Relaxed structures: PtSeTe

In PtSeTe, one Se atom in 9 was replaced by P, S or Bi. All runs used one cell of 27 atoms, in which the atoms and the lattice relaxed.

P substituting for Se in PtSeTe (P3m1), 1 in 9, relaxed in PBE (VASP):
{"group": "R3m", "cell": {"a": 11.829, "c": 15.563}, "sites": [["P", "3a", 0, 0, 0.7375], ["Pt", "9b", 0.1091, 0.2183, 0.6703], ["Pt", "9b", 0.1106, 0.5553, 0.0039], ["Pt", "9b", 0.111, 0.222, 0.0031], ["Se", "3a", 0, 0, 0.0835], ["Se", "3a", 0, 0, 0.4183], ["Se", "18c", 0.0005, 0.3321, 0.7509], ["Te", "9b", 0.2193, 0.1097, 0.9119], ["Te", "9b", 0.2211, 0.1106, 0.5813], ["Te", "9b", 0.2221, 0.111, 0.248]]}

S substituting for Se in PtSeTe (P3m1), 1 in 9, relaxed in PBE (VASP):
{"group": "R3m", "cell": {"a": 11.815, "c": 15.712}, "sites": [["Pt", "9b", 0.1091, 0.2181, 0.6686], ["Pt", "9b", 0.1107, 0.5554, 0.6711], ["Pt", "9b", 0.1109, 0.5554, 0.0028], ["S", "3a", 0, 0, 0.7394], ["Se", "3a", 0, 0, 0.0846], ["Se", "3a", 0, 0, 0.417], ["Se", "18c", 0.0024, 0.3349, 0.4171], ["Te", "9b", 0.2214, 0.4429, 0.5832], ["Te", "9b", 0.2215, 0.4431, 0.2453], ["Te", "9b", 0.222, 0.444, 0.9146]]}

Bi substituting for Se in PtSeTe (P3m1), 1 in 9, relaxed in PBE (VASP):
{"group": "R3m", "cell": {"a": 11.9, "c": 16.19}, "sites": [["Bi", "3a", 0, 0, 0.7615], ["Pt", "9b", 0.1039, 0.552, 0.3366], ["Pt", "9b", 0.1108, 0.2216, 0.9996], ["Pt", "9b", 0.111, 0.222, 0.3368], ["Se", "3a", 0, 0, 0.0771], ["Se", "3a", 0, 0, 0.4139], ["Se", "18c", 0.0015, 0.3313, 0.0795], ["Te", "9b", 0.2171, 0.1086, 0.9115], ["Te", "9b", 0.2188, 0.1094, 0.5884], ["Te", "9b", 0.2207, 0.1103, 0.2505]]}
